Crystal record: HgMn6VO12 (P-1)

The starting structure is that of Mn7CdO12 (R-3), with the Mn on one of its sites replaced by V, and Cd replaced by Hg.

VASP relaxed the atoms and the lattice in PBE+U, with PBE PAW potentials (O, V_pv, Mn_pv, Hg), a 520 eV cutoff, Gaussian smearing of 0.05 eV, U = 3.25 eV on V d, U = 3.9 eV on Mn d and 4×4×4 k-points along the computed cell's own vectors. r2SCAN was run once at that geometry, with no U, from the same starting spins. The spins are collinear and spin–orbit coupling is left out, so no moment has an orbital part. An atom's moment is the part within a sphere round it, so the atoms' moments needn't add up to the cell's. In a test, such moments on V to Ni lay typically 0.2 to 0.4 μB from measured ordered moments. In a test, a search of spin orders like the one below ended with antiparallel spins for three in four known antiferromagnets, and with parallel ones for seven in eight ferromagnets.

Computing times, on virtual CPUs of a shared server
Method | k-points | Work | Runs | Total CPU time
PBE+U (VASP) | 4×4×4 | 1 cell of 20 atoms, relaxed | 25 | 14 h
r2SCAN (VASP) | 4×4×4 | 1 cell of 20 atoms, fixed geometry | 1 | 71 min
A total includes any relaxation, mostly from another method's geometry, and further runs for band edges, spin states, other properties or references, whose cells and meshes can differ.

In a metal, r2SCAN tends to overstate moments. The PBE+U formation energy is against the pure elements, each relaxed by the same method but with no U on V or Mn. It includes the fitted corrections of Wang et al. (2021) that the Materials Project uses: −0.687 eV for each O, −1.700 eV for each V and −1.668 eV for each Mn. In a test on known compounds, such values lay typically 0.05 eV per atom from measured enthalpies, and over 0.18 in one case of ten. It doesn't show whether the crystal is stable against other compounds.

Net spin moment of the 20-atom cell: PBE+U gives 25.00 μB, r2SCAN gives 24.99 μB
Formation energy: PBE+U gives −1.886 eV/atom
Volume: PBE+U gives 10.80 Å³ per atom

In PBE+U the state given has parallel spins, and no gap or one of under 0.1 eV. Its spins started with sizes of 3 μB on V and 5 μB on Mn. The crystal was first relaxed from a start with parallel spins, and two other patterns of signs were then tried at that geometry. The first state was taken further. The nearest other had antiparallel spins that don't cancel, with a net moment of 1.00 μB for this cell, and lay 17 meV per atom of Mn or V above it. An order that wasn't tried may lie lower. While the symmetry was kept, the lowest of these states had partly filled d levels and no gap. So it was relaxed again with no symmetry, which lets the d orbitals fill otherwise. That lowered it by 14 meV per atom, and gave the structure and values here. The orders weren't compared again. Any distortions of under 0.02 Å were then averaged out. The crystal started in the space group R-3 and ended in P-1. That change may belong to this one state at 0 K, and need not be seen in a sample.

The crystal is triclinic, P-1 (No. 2), with a = 6.518 Å, b = 6.532 Å, c = 6.553 Å, α = 108.2°, β = 111.4°, γ = 108.3°. These and the sites are of the conventional cell, and the computed one has 20 atoms.

Element | Site | Position | Spin moment in PBE+U (μB) | Spin moment in r2SCAN (μB)
O | 2i | 0.1640, 0.7973, 0.4636 | −0.07 | 0.00
O | 2i | 0.9858, 0.2939, 0.1556 | −0.04 | 0.02
O | 2i | 0.3228, 0.1397, 0.3296 | −0.07 | 0.00
O | 2i | 0.2265, 0.1611, 0.8624 | −0.03 | 0.00
O | 2i | 0.3597, 0.6470, 0.1626 | −0.04 | 0.00
O | 2i | 0.6815, 0.4864, 0.3174 | −0.06 | −0.02
V | 1e | 1/2, 1/2, 0 | 1.15 | 1.15
Mn | 1b | 0, 0, 1/2 | 3.98 | 3.87
Mn | 1c | 0, 1/2, 0 | 3.91 | 3.79
Mn | 1h | 1/2, 1/2, 1/2 | 3.98 | 3.86
Mn | 1g | 0, 1/2, 1/2 | 3.89 | 3.74
Mn | 1a | 0, 0, 0 | 3.91 | 3.75
Mn | 1f | 1/2, 0, 1/2 | 3.98 | 3.86
Hg | 1d | 1/2, 0, 0 | 0.05 | 0.06